Relaxed structures: CaPb3

In CaPb3, every Ca atom was replaced by Y or La. Each began in the structure of CaPb3, and the atoms and the lattice relaxed within its symmetry.

YPb3 (Pm-3m), relaxed in PBE (GPAW):
{"group": "Pm-3m", "cell": {"a": 4.887}, "sites": [["Pb", "3c", 0, 0.5, 0.5], ["Y", "1a", 0, 0, 0]]}

LaPb3 (Pm-3m), relaxed in PBE (GPAW):
{"group": "Pm-3m", "cell": {"a": 4.969}, "sites": [["La", "1a", 0, 0, 0], ["Pb", "3c", 0, 0.5, 0.5]]}

YPb3 (Pm-3m), held on the lattice of CaPb3, relaxed in PBEsol (VASP):
{"group": "Pm-3m", "cell": {"a": 4.866}, "sites": [["Pb", "3c", 0, 0.5, 0.5], ["Y", "1a", 0, 0, 0]]}

YPb3 (Pm-3m), held on the lattice of CaPb3, relaxed in PBE (GPAW):
{"group": "Pm-3m", "cell": {"a": 4.959}, "sites": [["Pb", "3c", 0, 0.5, 0.5], ["Y", "1a", 0, 0, 0]]}

YPb3 (Pm-3m), held on the lattice of CaPb3, relaxed in SCAN (GPAW):
{"group": "Pm-3m", "cell": {"a": 4.885}, "sites": [["Pb", "3c", 0, 0.5, 0.5], ["Y", "1a", 0, 0, 0]]}
